Relaxed structures: SnSi7C6Ge2

In SnSi7C6Ge2, one Si atom in 14 (site 4 of 7) was replaced by P, Fe or Sb. All runs used one cell of 32 atoms, in which the atoms and the lattice relaxed.

SnSi7C6Ge2 (Pm), relaxed in PBEsol:
{"group": "Pm", "cell": {"a": 5.848, "b": 3.232, "c": 11.254, "beta": 99.15}, "sites": [["C", "1a", 0.0241, 0, 0.9926], ["C", "1a", 0.2289, 0, 0.7288], ["C", "1a", 0.4885, 0, 0.4939], ["C", "1a", 0.7386, 0, 0.2732], ["C", "1b", 0.0014, 0.5, 0.4935], ["C", "1b", 0.2788, 0.5, 0.2729], ["Ge", "1b", 0.5112, 0.5, 0.0118], ["Ge", "1b", 0.7496, 0.5, 0.7479], ["Si", "1a", 0.2737, 0, 0.9037], ["Si", "1a", 0.5027, 0, 0.6622], ["Si", "1a", 0.8111, 0, 0.4443], ["Si", "1b", 0.078, 0.5, 0.6642], ["Si", "1b", 0.311, 0.5, 0.4393], ["Si", "1b", 0.5688, 0.5, 0.2254], ["Si", "1b", 0.8654, 0.5, 0.9517], ["Sn", "1a", 0.0681, 0, 0.1946]]}

P substituting for Si (site 4 of 7) in SnSi7C6Ge2 (Pm), 1 in 14, relaxed in PBEsol:
32
Lattice="0 -6.5444 0 5.8126 -3.2722 0.0246 -1.8916 3.2722 11.0388" pbc="T T T"
C 5.686 -3.272 0.105
C 5.605 -6.544 0.156
Si 0.684 -4.913 0.55
Si 0.684 -1.631 0.55
P 3.969 -6.544 1.037
Si 4.049 -3.272 1.072
Ge 0.986 -4.905 2.803
Ge 0.986 -1.64 2.803
C 3.964 -6.544 2.954
C 3.974 -3.272 3.005
Si 4.717 -8.186 3.709
Si 2.237 -6.544 3.722
Si 4.717 -4.903 3.709
Si 2.246 -3.272 3.73
C 2.029 -6.544 5.598
C 4.848 -4.913 5.609
C 2.022 -3.272 5.601
C 4.848 -1.631 5.609
Si 0.053 -3.272 6.132
Si 0.055 0 6.13
Si 2.948 -4.907 6.203
Si 2.948 -1.637 6.203
C 0.147 -3.272 8.034
C 0.158 0 8.043
C 2.823 -4.906 8.052
C 2.823 -1.638 8.052
Si 1.043 -4.898 8.57
Si 1.043 -1.646 8.57
Sn 3.893 -6.544 8.913
Sn 3.894 -3.272 8.917
Ge 0.994 -1.59 10.953
Ge 0.994 1.59 10.953

Fe substituting for Si (site 4 of 7) in SnSi7C6Ge2 (Pm), 1 in 14, spin-polarized, relaxed in PBEsol:
32
Lattice="0 -6.3614 0 5.8441 -3.1807 0.0571 -1.8407 3.1807 11.2056" pbc="T T T"
C 5.645 -3.181 0.107
Si 0.683 -4.777 0.488
Si 0.683 -1.585 0.488
Si 4.024 -3.181 1.12
Fe 4.33 -6.361 1.217
Ge 0.951 -4.768 2.787
Ge 0.951 -1.594 2.787
C 4.003 -3.181 3.103
C 3.994 -6.361 3.223
Si 2.287 -6.361 3.832
Si 2.283 -3.181 3.815
Si 4.756 -7.937 3.855
Si 4.756 -4.786 3.855
C 2.037 -3.181 5.685
C 2.013 0 5.69
C 4.898 -4.756 5.76
C 4.898 -1.605 5.76
Si 2.979 -4.777 6.325
Si 0.052 -3.181 6.255
Si 2.979 -1.585 6.325
Si 0.073 0 6.267
C 2.851 -4.772 8.167
C 0.168 -3.181 8.16
C 2.851 -1.59 8.167
C 0.2 0 8.158
Si 1.079 -4.769 8.748
Si 1.079 -1.592 8.748
Sn 3.988 -3.181 8.994
Sn 3.934 -6.361 9.07
Ge 1.104 -4.57 11.136
C 3.954 -3.181 11.145
Ge 1.104 -1.791 11.136

Sb substituting for Si (site 4 of 7) in SnSi7C6Ge2 (Pm), 1 in 14, relaxed in PBEsol:
32
Lattice="0 -6.4023 0 5.8217 -3.2012 0.059 -1.832 3.2012 11.491" pbc="T T T"
C 5.532 -6.402 0.088
C 5.695 -3.201 0.151
Si 0.646 -4.753 0.523
Si 0.646 -1.65 0.523
Sb 3.676 -6.402 1.25
Si 4.139 -3.201 1.276
Ge 1.034 -4.791 2.85
Ge 1.034 -1.611 2.85
C 4.043 -3.201 3.262
C 4.002 -6.402 3.495
Si 4.825 -8.005 4.008
Si 2.248 -6.402 4.039
Si 4.825 -4.799 4.008
Si 2.314 -3.201 3.964
C 2.077 -3.201 5.846
C -0.885 -1.588 5.843
C -0.885 1.588 5.843
C 2.042 -6.402 5.891
Si 0.108 -3.201 6.403
Si 0.098 0 6.423
Si 3.023 -4.801 6.502
Si 3.023 -1.602 6.502
C 0.212 -3.201 8.301
C 0.204 0 8.288
C 2.902 -4.8 8.358
C 2.902 -1.602 8.358
Si 1.107 -4.805 8.812
Si 1.107 -1.597 8.812
Sn 3.981 -6.402 9.309
Sn 3.976 -3.201 9.307
Ge 0.919 -1.236 11.141
Ge 0.919 1.236 11.141
